Computed properties of KLaC2O6 (Pmn21)

The starting structure is that of BaCO3 (Pnma), with Ba replaced by equal parts of K and La in one ordered arrangement.

Method
Quantum ESPRESSO relaxed the cell in PBEsol, with GBRV 1.5 ultrasoft PBEsol pseudopotentials, cutoffs of 45 Ry for the orbitals and 360 Ry for the density, and Gaussian smearing of 0.02 eV. That geometry also served for PBE (VASP). A copy was also relaxed with the machine-learned potential SevenNet-0.

The formation energy's elemental references include diamond-cubic C.

Structure
The crystal is orthorhombic (Pmn21). Its primitive cell in POSCAR format:
KLaC2O6
1.0
5.1081 0 0
0 6.4014 0
0 0 8.2779
C O K La
4 12 2 2
Direct
0.5 0.8599 0.763
0 0.705 0.2397
0.5 0.295 0.7397
0 0.1401 0.263
0.7191 0.2996 0.8175
0.2188 0.1457 0.1837
0.2812 0.8543 0.6837
0.7809 0.7004 0.3175
0 0.1156 0.4168
0.5 0.2894 0.5835
0 0.7106 0.0835
0.5 0.8844 0.9168
0.7812 0.1457 0.1837
0.2809 0.2996 0.8175
0.2191 0.7004 0.3175
0.7188 0.8543 0.6837
0 0.4983 0.5815
0.5 0.5017 0.0815
0.5 0.9816 0.4132
0 0.0184 0.9132

Stability
At 0 K, SevenNet-0 finds no imaginary vibration in a supercell of 80 atoms.

Properties
Band gap (eV): PBEsol gives 3.88, PBE gives 3.88
Formation energy (eV/atom): PBEsol gives −2.238, SevenNet-0 gives −2.220
Volume per atom (Å³): PBEsol gives 13.53, SevenNet-0 gives 14.33
Bulk modulus (GPa): SevenNet-0 gives 41

In PBEsol the gap is indirect; the valence edge is mainly O p; the conduction edge is mainly La d, C p and La f.

Computing times, on virtual CPUs of a shared server
Method | k-points | One run
PBEsol (Quantum ESPRESSO) | 4×3×3 | 3.1 min on 8 CPUs
PBE (VASP) | 4×3×3 | not given
SevenNet-0 | n/a | under 1 s on 1 CPU
One run is the wall time to compute the 20-atom cell from scratch, at fixed geometry with those k-points, plus any analysis of its bands, orbitals and charges, which differs between methods.